Relaxed structures: ZrN

The outermost plane of Zr on both faces of a (10-10) film of ZrN was replaced by Ti, V or Ta. The film has 12 atoms in its cell. They relaxed, at the in-plane lattice that an earlier step gave it.

A (10-10) film of ZrN, about 8 Å thick, relaxed in PBE:
12
Lattice="3.1926 0 0 0 5.4934 0 0 0 20.3727" pbc="T T F"
Zr 0 1.373 6.729
N 1.596 0.007 7.402
N 1.596 2.74 7.402
Zr 0 4.12 8.24
Zr 1.596 1.373 9.305
N 0 0 10.186
N 0 2.747 10.186
Zr 1.596 4.12 11.068
Zr 0 1.373 12.133
N 1.596 2.754 12.971
N 1.596 5.486 12.971
Zr 0 4.12 13.644

A (10-10) film of ZrN, about 8 Å thick, with Ti for the outermost Zr, relaxed in PBE:
12
Lattice="3.1926 0 0 0 5.4934 0 0 0 19.9151" pbc="T T F"
Ti 0 1.373 6.692
N 1.596 0.054 7.188
N 1.596 2.693 7.188
Zr 0 4.12 7.976
Zr 1.596 1.373 9.094
N 0 0 9.958
N 0 2.747 9.958
Zr 1.596 4.12 10.821
Zr 0 1.373 11.939
N 1.596 2.801 12.727
N 1.596 5.439 12.727
Ti 0 4.12 13.223

A (10-10) film of ZrN, about 8 Å thick, with V for the outermost Zr, spin-polarized, relaxed in PBE:
12
Lattice="3.1926 0 0 0 5.4934 0 0 0 19.9151" pbc="T T F"
V 0 1.373 6.788
N 1.596 0.077 7.201
N 1.596 2.67 7.201
Zr 0 4.12 7.924
Zr 1.596 1.373 9.113
N 0 0 9.958
N 0 2.747 9.958
Zr 1.596 4.12 10.802
Zr 0 1.373 11.991
N 1.596 2.823 12.714
N 1.596 5.417 12.714
V 0 4.12 13.128

A (10-10) film of ZrN, about 8 Å thick, with Ta for the outermost Zr, relaxed in PBE:
12
Lattice="3.1926 0 0 0 5.4934 0 0 0 19.9151" pbc="T T F"
Ta 0 1.373 6.627
N 1.596 0.046 7.123
N 1.596 2.701 7.123
Zr 0 4.12 7.968
Zr 1.596 1.373 9.132
N 0 0 9.958
N 0 2.747 9.958
Zr 1.596 4.12 10.783
Zr 0 1.373 11.947
N 1.596 2.792 12.792
N 1.596 5.448 12.792
Ta 0 4.12 13.288
